Computed properties of RbTaO3 (Cmmm)

This crystal was modelled from KTaO3 (Cmmm) by replacing K by Rb.

Method
VASP relaxed the cell in HSE06, with PBE PAW potentials (O, Rb_sv, Ta_pv), a 520 eV cutoff, Gaussian smearing of 0.02 eV, 25% exact exchange screened at 0.2 1/Å, and energies, forces and stresses corrected to twice the k-points along each axis by r2SCAN's change. That geometry also served for MS2 (VASP). A copy was also relaxed with r2SCAN (VASP) and the machine-learned potential SevenNet-0+D3(BJ).

Computing times, on virtual CPUs of a shared Intel Xeon server
Method | k-points | One run
HSE06 (VASP) | 3×3×4 | not given
r2SCAN (VASP) | 5×5×6 | not given
MS2 (VASP) | 5×5×6 | not given
MN15-L (VASP) | 5×5×6 | not given
B3LYP (Quantum ESPRESSO) | 3×3×3 | 7.3 min on 16 CPUs
HSE06+BSE (VASP) | 5×5×6 | not given
SevenNet-0+D3(BJ) | n/a | under 1 s on 1 CPU
One run is the wall time to compute the 10-atom cell from scratch, at fixed geometry with those k-points, plus any analysis of its bands, orbitals and charges, which differs between methods. Semilocal runs correct the energies, forces and stresses of HSE06 (VASP) for a coarse k-mesh, and a single run's time leaves them out. The time of a method with +BSE in its name includes its semilocal bands and screening, but not the run whose gap it borrows.

The HSE06 k-mesh is coarse, which can put its gap about 0.05 eV off.

Properties
Property | Method and value
Band gap (eV) | HSE06 gives 3.50, r2SCAN gives 2.56, MS2 gives 2.28
Formation energy (eV/atom) | HSE06 gives −2.668, r2SCAN gives −2.854, SevenNet-0+D3(BJ) gives −2.685
Volume per atom (Å³) | HSE06 gives 13.90, r2SCAN gives 13.95, SevenNet-0+D3(BJ) gives 14.10
Bulk modulus (GPa) | SevenNet-0+D3(BJ) gives 140
Harmonic-mean electron mass (m_e) | r2SCAN gives 0.487
Shear modulus (GPa) | SevenNet-0+D3(BJ) gives 70
Debye temperature from elasticity (K) | SevenNet-0+D3(BJ) gives 422
Highest TO phonon at Γ (cm⁻¹) | SevenNet-0+D3(BJ) gives 753

In HSE06 the gap is indirect. Excitons were added by the Bethe-Salpeter equation (HSE06+BSE, in VASP), on r2SCAN bands moved rigidly to the gap of HSE06. The equation's k-mesh and limited bands can put its refractive index 5% off, or 10% near the absorption edge. HSE06's gap is often 1 to 3 eV too narrow in a wide-gap crystal, and about 1 eV in a thin film, which puts the excitons too low by as much, and an index up to 15% too high. In HSE06+BSE, the mean refractive index at 589 nm is 2.27.

Experiment
A sample of this composition has been made, with a cell that fits Pm-3m (Murase et al., 2025).

Stability
At 0 K, PBEsol in the program Quantum ESPRESSO finds a vibration that is very soft or unstable.

Structure
Orthorhombic, Cmmm (No. 65), with a = 5.976 Å, b = 11.742 Å, c = 3.962 Å
O 4f (1/4, 1/4, 1/2), 4h (0.290, 0, 1/2), 4i (0, 0.3609, 0)
Rb 4i (0, 0.1265, 0)
Ta 4j (0, 0.3675, 1/2)

Ta has 6 O at 1.98 to 2.03 Å.